Relaxed structures from a DFT study of Zr on C's site in SiC (F-43m)

They can include metastable forms and reference structures, such as a clean host or a free molecule. Learned potentials proposed many of the starting structures, and made any amorphous part.

A periodic cell (C35Si36Zr, charge +1, atomic moments summing to 0.5 μB), relaxed in r2SCAN:
72
Lattice="0 -4.3567 8.7134 8.7134 0 4.3567 -4.3567 8.7134 0" pbc="T T T"
C -1.08 3.269 1.075
Si 0.079 2.099 2.09
Si -2.163 4.338 2.187
Si 2.172 4.372 2.194
Si 0.008 6.511 2.208
Si 2.377 -0.197 2.629
C 1.102 3.259 3.245
C -1.068 1.089 3.266
C -1.088 5.424 3.285
C 3.252 5.447 3.279
C 1.094 7.62 3.278
C 1.046 -1.184 3.389
C 3.366 1.143 3.372
Si 3.891 8.516 4.163
Si -2.159 2.188 4.346
Si 0.001 4.324 4.345
Si -0.022 0.016 4.378
Si 4.422 0.011 4.41
Si 2.181 2.225 4.362
Si 6.517 2.217 4.366
Si 4.34 4.367 4.368
Si -2.17 6.478 4.415
Si 2.128 6.475 4.367
C 3.275 -1.078 5.442
C 1.083 1.136 5.418
C -1.093 3.269 5.449
C 5.481 1.105 5.484
C 3.267 3.287 5.464
C -3.293 5.427 5.479
C 1.059 5.419 5.456
C 5.434 5.437 5.474
C 3.169 7.534 5.504
Si -0.02 -2.159 6.521
Si 4.369 -2.156 6.529
Si 2.183 0.072 6.473
Si -0.01 2.194 6.534
Si 4.366 2.201 6.543
Si -2.198 4.351 6.493
Si 2.171 4.362 6.546
Si 6.54 0.015 6.576
Si 4.347 6.512 6.565
C 1.043 -0.969 7.519
C 5.443 -1.077 7.632
C -1.104 1.112 7.625
C 3.27 1.11 7.615
C -3.32 3.238 7.619
C 1.074 3.269 7.626
C 5.451 3.275 7.633
C 3.25 5.442 7.645
C -1.086 5.484 7.605
Si 2.354 -1.734 8.522
Si 6.528 -2.159 8.716
Si -0.024 0.025 8.716
Si 4.409 0.067 8.707
Si -2.204 2.119 8.736
Si 2.166 2.177 8.709
Si 4.343 4.349 8.715
Si 0.035 4.37 8.711
Zr 1.701 -3.91 9.183
C 5.411 -3.243 9.787
C 7.6 -1.072 9.811
C 3.356 -0.971 9.835
C 1.086 1.088 9.803
C 5.465 1.133 9.801
C -1.069 3.247 9.845
C 3.243 3.267 9.792
Si 2.117 4.355 10.837
Si 4.368 -2.147 10.902
Si 6.52 0.021 10.896
Si 4.325 2.166 10.873
C 7.51 -3.218 11.894
C 5.435 -1.058 11.991

A periodic cell (C71Si72Zr, charge +1, atomic moments summing to 0.5 μB), relaxed in r2SCAN:
144
Lattice="-8.7134 -6.535 6.535 -8.7134 -6.535 -6.535 8.7134 -6.535 6.535" pbc="T T T"
Si -6.353 -6.717 -3.91
C -7.661 -7.727 -3.153
C -5.343 -5.408 -3.154
Si -13.05 -10.859 -2.199
Si -10.883 -8.707 -2.176
Si -6.53 -8.783 -2.11
Si -4.292 -6.546 -2.11
C -5.44 -11.982 -1.078
C -14.135 -11.941 -1.114
C -11.966 -9.791 -1.09
C -3.276 -9.794 -1.09
C -9.806 -7.626 -1.072
C -5.441 -7.635 -1.072
C -7.629 -9.84 -1.05
C -3.239 -5.446 -1.048
Si -13 -13.064 0.008
Si -4.353 -13.07 0.002
Si -10.881 -10.886 -0.004
Si -6.532 -10.909 0.019
Si -2.193 -10.871 -0.002
Si -8.716 -8.721 0.01
Si -4.351 -8.718 0.016
Si -0.016 -8.692 -0.002
Si -6.538 -6.543 0.006
Si -2.164 -6.536 0.024
Si -4.37 -4.374 0.011
Si -0.008 -4.372 0.001
Si -2.239 -2.247 -0.004
Zr -15.687 -12.629 0.439
C -14.136 -14.184 1.129
C -5.44 -14.15 1.09
C -11.969 -11.972 1.1
C -7.627 -11.984 1.088
C -3.258 -11.982 1.089
C -9.806 -9.806 1.092
C -5.444 -9.807 1.098
C -1.066 -9.821 1.07
C -7.626 -7.63 1.092
C -3.256 -7.633 1.1
C 1.095 -7.626 1.088
C -5.455 -5.461 1.095
C -1.079 -5.451 1.106
C -3.298 -3.304 1.101
C 1.08 -3.282 1.101
C -1.197 -1.194 1.131
Si 0.102 -10.99 2.085
Si -13.05 -15.271 2.212
Si -10.882 -13.076 2.186
Si -6.532 -13.053 2.164
Si -2.194 -13.074 2.201
Si -13.042 -10.878 2.193
Si -8.718 -10.899 2.174
Si -4.348 -10.891 2.181
Si -10.892 -8.71 2.17
Si -6.541 -8.724 2.176
Si -2.152 -8.734 2.175
Si 2.185 -8.691 2.202
Si -4.348 -6.54 2.177
Si 0.009 -6.539 2.188
Si -2.178 -4.367 2.184
Si 2.181 -4.371 2.19
Si -0.012 -2.209 2.195
C -7.63 -14.121 3.233
C -11.967 -14.161 3.282
C -3.276 -14.162 3.278
C -9.807 -11.98 3.267
C -5.443 -11.974 3.264
C -1.067 -12.003 3.253
C -11.971 -9.795 3.277
C -7.633 -9.809 3.265
C -3.255 -9.807 3.266
C 1.115 -9.82 3.253
C -9.811 -7.623 3.252
C -5.442 -7.633 3.268
C -1.078 -7.635 3.266
C 3.273 -7.609 3.277
C -3.266 -5.451 3.271
C 1.093 -5.45 3.278
C -1.093 -3.281 3.28
C 3.266 -3.284 3.282
Si -6.53 -15.183 4.289
Si -6.541 -10.898 4.349
Si -2.153 -10.898 4.339
Si -8.746 -8.734 4.337
Si 0.017 -8.73 4.342
Si -6.542 -6.527 4.286
Si -2.168 -6.541 4.35
Si -10.883 -15.248 4.366
Si -8.717 -13.062 4.351
Si -4.351 -13.056 4.354
Si -0.017 -13.074 4.382
Si -10.892 -10.902 4.362
Si 2.185 -10.871 4.382
Si -4.349 -8.72 4.353
Si 4.349 -8.714 4.358
Si 2.184 -6.532 4.369
Si 0 -4.37 4.369
Si 4.357 -4.364 4.363
C -7.661 -16.225 5.344
C -9.806 -14.146 5.447
C -5.441 -14.144 5.437
C -7.628 -11.98 5.443
C -3.256 -11.973 5.439
C 1.095 -11.984 5.447
C -9.811 -9.819 5.448
C -5.443 -9.806 5.44
C -1.078 -9.806 5.438
C -7.663 -7.648 5.42
C -3.264 -7.632 5.441
C 1.093 -7.627 5.444
C 5.441 -7.63 5.441
C -1.093 -5.455 5.449
C 3.273 -9.795 5.463
Si -6.349 -16.98 6.353
Si 8.271 -6.72 6.352
Si -4.291 -15.182 6.525
Si -6.539 -13.066 6.53
Si -2.163 -13.048 6.535
Si -4.349 -10.897 6.533
Si 0.01 -10.884 6.533
Si -6.543 -8.784 6.544
Si -2.168 -8.723 6.531
Si 2.184 -8.702 6.539
Si 0.002 -6.541 6.532
C -3.239 -14.118 7.626
C -5.455 -11.978 7.613
C -1.078 -11.966 7.622
C -3.266 -9.803 7.622
C 1.094 -9.793 7.622
C -1.093 -7.624 7.618
C -5.341 -16.224 7.665
Si -4.37 -13.06 8.699
Si -0.007 -13.071 8.7
Si -2.178 -10.889 8.706
Si 2.181 -10.881 8.701
Si 0.001 -8.703 8.702
Si 4.357 -8.708 8.707
C -3.298 -11.971 9.77
C 1.08 -11.97 9.789
C -1.094 -9.791 9.791
C 3.267 -9.79 9.788
Si -2.238 -13.075 10.825
Si -0.011 -10.876 10.862
C -1.196 -11.941 11.878

A periodic cell (C71Si72Zr, charge +3, atomic moments summing to 0.6 μB), relaxed in r2SCAN:
144
Lattice="-8.7134 -6.535 6.535 -8.7134 -6.535 -6.535 8.7134 -6.535 6.535" pbc="T T T"
Si -6.155 -7.074 -3.819
C -5.441 -9.811 -3.258
C -5.41 -5.458 -3.259
C -7.68 -7.728 -3.162
Si -10.874 -8.702 -2.188
Si -6.539 -8.817 -2.072
Si -4.284 -6.556 -2.12
C -14.129 -11.967 -1.092
C -11.955 -9.797 -1.093
C -3.267 -9.799 -1.091
C -9.804 -7.627 -1.075
C -5.441 -7.634 -1.077
C -3.249 -5.434 -1.071
C -7.641 -9.849 -1.042
Si -10.858 -10.884 -0.007
Si -6.528 -10.914 0.022
Si -2.194 -10.885 -0.005
Si -8.713 -8.715 0.018
Si -4.345 -8.724 0.016
Si -0.017 -8.679 0.002
Si -6.534 -6.537 0.013
Si -2.168 -6.531 0.013
Si -4.359 -4.355 0.007
Si -2.19 -2.19 -0.004
C -14.126 -14.165 1.1
Zr -15.351 -11.982 1.103
C -11.945 -11.98 1.089
C -7.625 -11.98 1.089
C -3.263 -11.98 1.089
C -9.8 -9.8 1.098
C -5.442 -9.804 1.095
C -1.112 -9.78 1.069
C -7.618 -7.626 1.093
C -3.269 -7.616 1.091
C 1.095 -7.625 1.083
C -5.446 -5.445 1.09
C -1.076 -5.445 1.09
C -3.269 -3.274 1.089
C 1.095 -3.266 1.096
C -1.11 -1.109 1.109
Si -10.858 -13.076 2.185
Si -2.194 -13.075 2.184
Si -6.528 -13.047 2.156
Si -12.978 -10.885 2.185
Si -8.704 -10.888 2.181
Si -4.351 -10.89 2.179
Si -0.113 -10.866 2.203
Si -10.875 -8.704 2.182
Si -6.532 -8.715 2.181
Si -2.191 -8.699 2.183
Si 2.17 -8.692 2.179
Si -8.707 -6.537 2.176
Si -4.359 -6.534 2.174
Si 0.007 -6.532 2.182
Si -2.168 -4.359 2.167
Si 2.179 -4.367 2.18
Si -0.016 -2.21 2.177
C -7.641 -14.11 3.221
C 1.102 -9.822 3.25
C -11.955 -14.163 3.273
C -3.267 -14.161 3.27
C -9.8 -11.97 3.269
C -5.441 -11.975 3.265
C -1.111 -12 3.289
C -11.971 -9.791 3.279
C -7.619 -9.797 3.272
C -3.265 -9.8 3.269
C -9.794 -7.618 3.272
C -5.444 -7.617 3.274
C -1.081 -7.628 3.263
C 3.27 -7.63 3.262
C -3.251 -5.455 3.253
C 1.095 -5.448 3.27
C -1.09 -3.279 3.271
Si -6.538 -15.143 4.252
Si -4.344 -13.054 4.345
Si -6.544 -6.533 4.337
Si -2.162 -6.537 4.349
Si -4.287 -4.333 4.302
Si -10.874 -15.258 4.367
Si -8.714 -13.052 4.354
Si -0.016 -13.068 4.39
Si -10.875 -10.887 4.365
Si -6.532 -10.889 4.355
Si -2.19 -10.886 4.369
Si 2.17 -10.892 4.379
Si -8.715 -8.715 4.355
Si -4.36 -8.716 4.352
Si -0.002 -8.711 4.359
Si 4.354 -8.708 4.362
Si 2.182 -6.536 4.359
Si -0.001 -4.373 4.359
Si 4.37 -4.37 4.368
C -7.681 -16.227 5.337
C -9.804 -14.145 5.443
C -5.441 -14.148 5.437
C -7.618 -11.977 5.444
C 1.095 -11.988 5.446
C -1.081 -9.807 5.442
C 3.271 -9.808 5.44
C -3.259 -7.633 5.436
C 1.095 -7.628 5.441
C 5.449 -7.625 5.444
C -1.086 -5.454 5.445
C 3.272 -5.45 5.448
C -3.268 -11.979 5.452
C -9.794 -9.797 5.451
C -5.443 -9.796 5.452
C -7.612 -7.606 5.462
Si -6.169 -16.894 6.006
Si -4.286 -15.193 6.515
Si -6.534 -13.058 6.534
Si -2.168 -13.057 6.538
Si -8.707 -10.894 6.533
Si -4.359 -10.897 6.534
Si 0.007 -10.887 6.539
Si -6.544 -8.733 6.534
Si -2.162 -8.72 6.532
Si 2.182 -8.71 6.533
Si 8.605 -6.559 6.511
Si -4.267 -6.539 6.53
Si 0.009 -6.538 6.532
Si 4.363 -6.535 6.534
C -5.412 -16.331 7.614
C -3.251 -14.14 7.635
C -5.445 -11.98 7.625
C -1.075 -11.98 7.624
C -3.25 -9.82 7.613
C 1.096 -9.799 7.621
C -1.087 -7.625 7.615
C 3.272 -7.621 7.619
Si -4.359 -13.063 8.715
Si -2.167 -10.904 8.711
Si 2.18 -10.887 8.702
Si -4.284 -8.768 8.734
Si 0 -8.709 8.697
Si 4.369 -8.701 8.699
C -3.268 -11.981 9.797
C 1.095 -11.972 9.804
C -1.09 -9.798 9.789
C 3.272 -9.79 9.792
Si -2.189 -13.073 10.88
Si -0.016 -10.891 10.859
C -1.109 -11.96 11.96

A periodic cell (C35Si36Zr, charge +2, atomic moments summing to 1.2 μB), relaxed in r2SCAN:
72
Lattice="0 -4.3567 8.7134 8.7134 0 4.3567 -4.3567 8.7134 0" pbc="T T T"
Si 0.011 0.083 0.031
C -1.202 3.364 1.047
Zr 1.766 1.535 1.718
Si -2.251 4.418 2.179
Si 0.072 6.478 2.182
Si -0.411 2.333 2.308
Si 2.58 -0.541 2.594
C 1.068 3.249 3.228
C 1.043 -1.145 3.34
C -1.197 1.07 3.348
C 3.341 1.059 3.325
C -1.097 5.447 3.268
C 3.263 5.442 3.256
C 1.119 7.611 3.267
Si 6.507 2.189 4.336
Si 4.344 4.367 4.347
Si -0.027 0.016 4.377
Si 4.429 -0.028 4.407
Si 2.178 2.184 4.404
Si -0.014 4.351 4.36
Si -2.186 6.476 4.439
Si 2.208 6.536 4.355
C 1.072 1.117 5.417
C -1.103 3.264 5.439
C 3.272 3.272 5.436
C 1.122 5.427 5.401
C 5.407 5.482 5.439
C 3.276 -1.097 5.459
C 5.463 1.102 5.463
C -3.29 5.422 5.48
C 3.262 7.644 5.456
Si -0.039 -2.17 6.517
Si 6.521 -0.012 6.542
Si 2.18 0.06 6.482
Si -0.016 2.19 6.532
Si 4.361 2.189 6.535
Si -2.19 4.331 6.537
Si 2.181 4.355 6.528
Si 0.062 6.518 6.488
Si 4.322 6.542 6.528
C 1.037 -0.997 7.514
C -1.007 5.402 7.531
C 5.441 -1.1 7.615
C -1.109 1.1 7.609
C 3.267 1.099 7.609
C -3.275 3.28 7.637
C 1.092 3.26 7.609
C 5.426 3.286 7.629
C 3.256 5.446 7.62
Si 2.362 -1.974 8.281
Si 6.535 -2.176 8.698
Si -0.024 0.025 8.688
Si 4.364 0.009 8.684
Si -2.204 2.179 8.698
Si 2.188 2.187 8.697
Si 0.032 4.353 8.697
Si 4.333 4.36 8.719
Si 6.465 2.191 8.762
C 5.46 -3.281 9.788
C 3.269 -1.11 9.763
C 7.597 -1.081 9.791
C 1.106 1.065 9.771
C 5.398 1.087 9.824
C -1.026 3.209 9.769
C 3.258 3.266 9.805
Si 4.436 -2.192 10.873
Si 2.181 0.037 10.867
Si 6.517 0.011 10.882
Si 4.344 2.194 10.903
Si 2.195 4.358 10.893
C 7.602 -3.238 11.974
C 5.423 -1.077 11.971

A periodic cell (C35Si36Zr, charge +2), relaxed in r2SCAN:
72
Lattice="0 -4.3567 8.7134 8.7134 0 4.3567 -4.3567 8.7134 0" pbc="T T T"
C -1.058 3.244 1.069
Si 0.108 2.074 2.073
Si -2.154 4.321 2.186
Si 2.175 4.386 2.199
Si 0.011 6.508 2.21
Si 2.269 -0.087 2.623
C -1.047 1.074 3.246
C 1.116 3.242 3.229
C -1.086 5.42 3.278
C 3.255 5.454 3.282
C 1.089 7.618 3.273
C 1.052 -1.182 3.391
C 3.364 1.137 3.381
Si -2.148 2.175 4.329
Si 0.01 4.315 4.331
Si 3.892 8.617 4.269
Si -0.022 0.008 4.388
Si 4.423 0.004 4.413
Si 2.187 2.226 4.375
Si 6.506 2.216 4.362
Si 4.339 4.363 4.368
Si -2.164 6.474 4.411
Si 2.125 6.478 4.364
C 3.276 -1.085 5.443
C 1.089 1.128 5.419
C -1.079 3.251 5.43
C 5.48 1.099 5.481
C 3.271 3.285 5.465
C -3.292 5.423 5.466
C 1.062 5.414 5.452
C 5.44 5.422 5.474
C 3.158 7.527 5.504
Si -2.185 4.334 6.442
Si -0.019 -2.166 6.518
Si 4.374 -2.158 6.52
Si 2.192 0.067 6.474
Si -0.001 2.184 6.529
Si 4.368 2.195 6.541
Si 2.18 4.36 6.539
Si 6.53 0.006 6.579
Si 4.35 6.505 6.562
C 1.052 -0.971 7.522
C 5.437 -1.085 7.637
C -1.099 1.095 7.615
C 3.276 1.103 7.614
C -3.313 3.238 7.619
C 1.091 3.258 7.616
C 5.456 3.264 7.628
C 3.254 5.44 7.64
C -1.086 5.472 7.598
Si 2.265 -1.736 8.618
Si 6.533 -2.164 8.713
Si -0.021 0.024 8.713
Si 4.413 0.066 8.705
Si -2.196 2.073 8.727
Si 2.178 2.17 8.707
Si 4.347 4.343 8.707
Si 0.083 4.36 8.7
Zr 1.813 -4.017 9.065
C 5.419 -3.246 9.787
C 7.602 -1.08 9.811
C 3.353 -0.964 9.836
C 1.085 1.092 9.799
C 5.474 1.126 9.792
C -1.078 3.25 9.839
C 3.248 3.264 9.792
Si 2.122 4.348 10.839
Si 4.368 -2.153 10.9
Si 6.518 0.011 10.889
Si 4.325 2.159 10.862
C 7.5 -3.223 11.893
C 5.428 -1.06 11.987

A periodic cell (C35Si36Zr, charge +4), relaxed in HSE06:
72
Lattice="0 -4.3567 8.7134 8.7134 0 4.3567 -4.3567 8.7134 0" pbc="T T T"
C -1.148 3.296 1.055
Si -0.201 2.204 2.184
Si -2.231 4.366 2.182
Si 0.055 6.479 2.199
Si 2.574 -0.56 2.753
C 1.081 3.211 3.18
C -1.147 1.077 3.287
C 3.281 1.082 3.257
C -1.112 5.431 3.268
C 3.242 5.436 3.263
C 1.098 7.615 3.271
C 1.012 -1.178 3.363
Si 8.498 -0.019 4.337
Si 2.151 2.195 4.34
Si -0.033 4.325 4.342
Si -0.047 0.012 4.375
Si 4.421 -0.008 4.393
Si 6.481 2.203 4.35
Si 4.324 4.364 4.359
Si 2.159 6.505 4.354
Si -2.217 6.428 4.452
C 3.245 -1.092 5.44
C 1.046 1.138 5.393
C 3.244 3.259 5.426
C 1.082 5.408 5.416
C 5.434 1.104 5.459
C -1.122 3.279 5.459
C -3.317 5.408 5.499
C 5.411 5.453 5.453
C 3.211 7.606 5.484
Si 2.144 0.107 6.44
Si -0.053 -2.169 6.515
Si 6.495 0.002 6.55
Si -0.037 2.192 6.532
Si 4.34 2.196 6.529
Si 2.17 4.34 6.527
Si 0.052 6.533 6.496
Si 4.318 6.506 6.543
Si -2.217 4.348 6.551
C 1.006 -0.984 7.517
C 5.433 -1.091 7.625
C -1.128 1.12 7.628
C 3.249 1.095 7.612
C 1.075 3.251 7.611
C 5.416 3.274 7.627
C -1.082 5.447 7.632
C 3.237 5.432 7.626
C -3.293 3.334 7.719
Si 2.538 -1.64 8.158
Si 6.535 -2.17 8.703
Si -0.045 0.034 8.705
Si 4.399 0.057 8.699
Si -2.219 2.168 8.742
Si 2.168 2.177 8.711
Si 6.491 2.205 8.73
Si 0.084 4.345 8.708
Si 4.321 4.345 8.716
Zr 2.147 -3.294 9.815
C 5.456 -3.265 9.797
C 3.27 -1.1 9.776
C 7.582 -1.073 9.806
C 1.081 1.072 9.781
C 5.422 1.122 9.831
C -1.071 3.266 9.828
C 3.244 3.264 9.809
Si 4.438 -2.165 10.886
Si 2.156 0.006 10.869
Si 6.509 0.023 10.899
Si 4.312 2.192 10.908
Si 2.166 4.349 10.884
C 7.561 -3.227 11.971
C 5.412 -1.063 11.983

A periodic cell (C35Si36Zr, charge +3, net moment 1 μB), relaxed in HSE06:
72
Lattice="0 -4.3567 8.7134 8.7134 0 4.3567 -4.3567 8.7134 0" pbc="T T T"
C -1.147 3.298 1.063
Si -0.167 2.204 2.19
Si -2.226 4.365 2.18
Si 0.04 6.485 2.197
Si 2.542 -0.541 2.732
C 1.076 3.243 3.211
C -1.146 1.075 3.288
C 3.288 1.082 3.273
C -1.114 5.435 3.272
C 3.243 5.431 3.257
C 1.092 7.614 3.27
C 1.006 -1.191 3.376
Si 2.15 2.204 4.344
Si -0.026 4.333 4.348
Si 4.242 8.69 4.334
Si -0.051 0.008 4.373
Si 4.415 -0.006 4.395
Si 6.5 2.191 4.352
Si 4.327 4.362 4.358
Si 2.169 6.513 4.353
Si -2.22 6.427 4.455
C 3.243 -1.093 5.446
C 1.044 1.138 5.39
C -1.118 3.275 5.449
C 3.245 3.262 5.432
C 1.079 5.417 5.422
C 5.44 1.1 5.461
C -3.317 5.4 5.501
C 5.412 5.452 5.452
C 3.228 7.604 5.467
Si 2.14 0.108 6.438
Si -0.054 -2.179 6.521
Si 6.513 -0.003 6.539
Si -0.041 2.192 6.531
Si 4.343 2.194 6.528
Si -2.223 4.325 6.55
Si 2.163 4.343 6.531
Si 0.047 6.528 6.495
Si 4.315 6.506 6.538
C 1.005 -0.983 7.517
C 5.434 -1.096 7.618
C -1.125 1.11 7.625
C 3.245 1.099 7.608
C -3.302 3.26 7.645
C 1.061 3.257 7.615
C 5.419 3.272 7.626
C -1.101 5.438 7.634
C 3.238 5.429 7.626
Si 2.541 -1.644 8.152
Si 6.53 -2.176 8.703
Si -0.049 0.029 8.706
Si 4.4 0.054 8.689
Si -2.23 2.166 8.721
Si 2.161 2.182 8.707
Si 6.499 2.196 8.723
Si 4.321 4.339 8.716
Si 0.049 4.351 8.718
C 5.453 -3.271 9.798
C 3.283 -1.084 9.77
C 7.582 -1.082 9.805
C 1.075 1.076 9.781
C 5.426 1.108 9.813
C -1.099 3.272 9.82
C 3.241 3.256 9.803
Zr 2.076 -3.206 9.872
Si 4.432 -2.169 10.886
Si 2.154 0.011 10.874
Si 6.509 0.016 10.894
Si 4.323 2.174 10.891
Si 2.173 4.346 10.889
C 7.576 -3.247 11.974
C 5.418 -1.071 11.985

A periodic cell (C35Si36Zr, charge +2), relaxed in HSE06:
72
Lattice="0 -4.3567 8.7134 8.7134 0 4.3567 -4.3567 8.7134 0" pbc="T T T"
Si 0.093 0.11 0.103
C -1.213 3.368 1.044
Zr 1.817 1.819 1.828
Si -2.245 4.423 2.187
Si 0.065 6.481 2.19
Si 2.276 -0.446 2.28
Si -0.451 2.269 2.255
C 3.28 1.052 3.27
C 1.065 3.284 3.255
C -1.091 5.447 3.273
C 3.283 5.47 3.28
C 1.112 7.617 3.269
C 1.045 -1.207 3.368
C -1.212 1.054 3.354
Si 6.506 2.179 4.335
Si -0.023 -0.009 4.368
Si 4.378 -0.031 4.363
Si 2.183 2.194 4.441
Si -0.016 4.366 4.367
Si 4.354 4.368 4.357
Si -2.18 6.475 4.425
Si 2.217 6.565 4.366
C 3.273 -1.099 5.447
C 1.071 1.108 5.414
C 5.44 1.089 5.44
C -1.091 3.256 5.436
C 1.133 5.439 5.403
C 5.407 5.481 5.445
C 3.283 3.278 5.45
C -3.275 5.407 5.483
C 3.287 7.667 5.469
Si -0.034 -2.182 6.506
Si 6.503 -0.019 6.537
Si 2.188 0.054 6.476
Si -0.011 2.18 6.533
Si 4.367 2.183 6.537
Si -2.177 4.316 6.533
Si 2.177 4.355 6.533
Si 0.059 6.525 6.481
Si 4.309 6.525 6.544
C 1.047 -1.002 7.497
C -0.992 5.395 7.519
C 5.433 -1.103 7.62
C -1.099 1.078 7.599
C 3.27 1.095 7.609
C 1.096 3.253 7.609
C 5.438 3.276 7.63
C 3.249 5.429 7.627
C -3.251 3.294 7.668
Si 2.268 -2.091 8.266
Si 6.532 -2.185 8.696
Si -0.011 0.017 8.69
Si 4.363 0.011 8.687
Si -2.181 2.152 8.693
Si 2.194 2.186 8.702
Si 0.033 4.333 8.706
Si 4.344 4.353 8.722
Si 6.469 2.183 8.769
C 5.474 -3.294 9.797
C 3.278 -1.104 9.764
C 7.596 -1.095 9.788
C 1.114 1.066 9.775
C 5.397 1.087 9.838
C -0.991 3.144 9.768
C 3.271 3.264 9.813
Si 4.464 -2.193 10.877
Si 6.523 0.001 10.878
Si 2.204 0.098 10.885
Si 4.362 2.212 10.924
Si 2.215 4.352 10.915
C 7.645 -3.245 12.01
C 5.433 -1.078 11.976

A periodic cell (C35Si36Zr, charge +1, net moment 1 μB), relaxed in HSE06:
72
Lattice="0 -4.3567 8.7134 8.7134 0 4.3567 -4.3567 8.7134 0" pbc="T T T"
C -1.1 3.288 1.069
Si 0.04 2.142 2.09
Si -2.18 4.345 2.182
Si 2.178 4.367 2.195
Si 0.048 6.469 2.207
Si 2.646 -0.46 2.736
C 1.049 -1.139 3.315
C -1.092 1.114 3.269
C 3.325 1.136 3.305
C 1.082 3.279 3.252
C -1.097 5.419 3.284
C 3.246 5.458 3.285
C 1.102 7.621 3.277
Si 3.946 8.583 4.182
Si 2.162 2.219 4.338
Si -0.02 0.037 4.352
Si 4.431 0.016 4.416
Si -2.177 2.205 4.355
Si 6.507 2.228 4.353
Si -0.013 4.332 4.362
Si 4.333 4.368 4.358
Si -2.189 6.466 4.419
Si 2.129 6.49 4.378
C 3.26 -1.076 5.444
C 1.076 1.139 5.408
C 3.255 3.282 5.445
C 5.47 1.121 5.478
C -1.11 3.282 5.467
C -3.308 5.431 5.483
C 1.042 5.433 5.464
C 5.427 5.439 5.462
C 3.169 7.56 5.491
Si -0.036 -2.147 6.518
Si 2.169 0.075 6.476
Si -0.017 2.197 6.53
Si 4.351 2.209 6.538
Si -2.213 4.361 6.539
Si 2.162 4.363 6.537
Si 4.335 6.517 6.537
Si 4.346 -2.161 6.554
Si 6.53 0.022 6.574
C 1.031 -0.968 7.52
C 5.43 -1.069 7.633
C -1.108 1.116 7.618
C 3.262 1.113 7.61
C 1.072 3.269 7.622
C 5.435 3.284 7.63
C 3.247 5.449 7.631
C -3.313 3.278 7.67
C -1.128 5.474 7.651
Si 2.311 -1.774 8.532
Si 6.524 -2.155 8.703
Si -0.03 0.031 8.709
Si 4.395 0.075 8.71
Si -2.203 2.128 8.731
Si 2.169 2.18 8.709
Si 0.026 4.364 8.708
Si 4.333 4.356 8.712
Zr 1.706 -3.904 9.438
C 5.413 -3.248 9.773
C 7.601 -1.06 9.788
C 3.342 -0.982 9.822
C 1.103 1.069 9.795
C 5.449 1.148 9.812
C -1.023 3.193 9.833
C 3.244 3.273 9.798
Si 2.119 4.361 10.837
Si 4.37 -2.146 10.874
Si 6.517 0.029 10.885
Si 4.327 2.191 10.904
C 7.496 -3.207 11.888
C 5.426 -1.055 11.976

A periodic cell (C35Si36Zr), relaxed in HSE06:
72
Lattice="0 -4.3567 8.7134 8.7134 0 4.3567 -4.3567 8.7134 0" pbc="T T T"
C -1.085 3.271 1.084
Si 0.085 2.094 2.092
Si -2.168 4.341 2.187
Si 2.169 4.369 2.196
Si 0 6.518 2.208
Si 2.431 -0.25 2.639
C -1.077 1.099 3.276
C 1.092 3.27 3.254
C -1.093 5.424 3.286
C 3.248 5.448 3.282
C 1.095 7.621 3.278
C 1.038 -1.182 3.381
C 3.365 1.15 3.366
Si 3.919 8.504 4.143
Si -0.023 0.02 4.374
Si 4.42 0.013 4.408
Si -2.163 2.194 4.353
Si 2.175 2.227 4.356
Si 6.521 2.215 4.368
Si -0.006 4.329 4.354
Si 4.337 4.37 4.369
Si -2.179 6.478 4.414
Si 2.128 6.481 4.372
C 3.268 -1.075 5.439
C 1.081 1.139 5.418
C 5.479 1.106 5.488
C -1.098 3.275 5.459
C 3.261 3.287 5.466
C -3.298 5.426 5.484
C 1.05 5.425 5.454
C 5.431 5.441 5.474
C 3.166 7.534 5.502
Si -0.026 -2.16 6.525
Si 4.358 -2.156 6.536
Si 2.175 0.066 6.477
Si -0.015 2.196 6.537
Si 4.36 2.201 6.545
Si -2.206 4.353 6.521
Si 2.16 4.365 6.547
Si 6.545 0.015 6.576
Si 4.34 6.516 6.56
C 1.036 -0.975 7.524
C 5.442 -1.075 7.631
C -1.106 1.116 7.631
C 3.262 1.11 7.617
C -3.315 3.239 7.622
C 1.064 3.273 7.63
C 5.444 3.277 7.635
C 3.244 5.443 7.645
C -1.096 5.485 7.601
Si 2.392 -1.74 8.491
Si 6.521 -2.158 8.716
Si -0.026 0.022 8.721
Si 4.405 0.069 8.712
Si -2.209 2.143 8.738
Si 2.159 2.18 8.712
Si 0.006 4.375 8.712
Si 4.338 4.352 8.718
Zr 1.661 -3.852 9.243
C 5.401 -3.246 9.783
C 7.596 -1.067 9.811
C 3.359 -0.969 9.84
C 1.083 1.087 9.808
C 5.458 1.141 9.806
C -1.074 3.243 9.846
C 3.239 3.268 9.792
Si 2.115 4.358 10.839
Si 4.367 -2.144 10.899
Si 6.517 0.028 10.901
Si 4.326 2.18 10.888
C 7.502 -3.219 11.89
C 5.436 -1.057 11.994
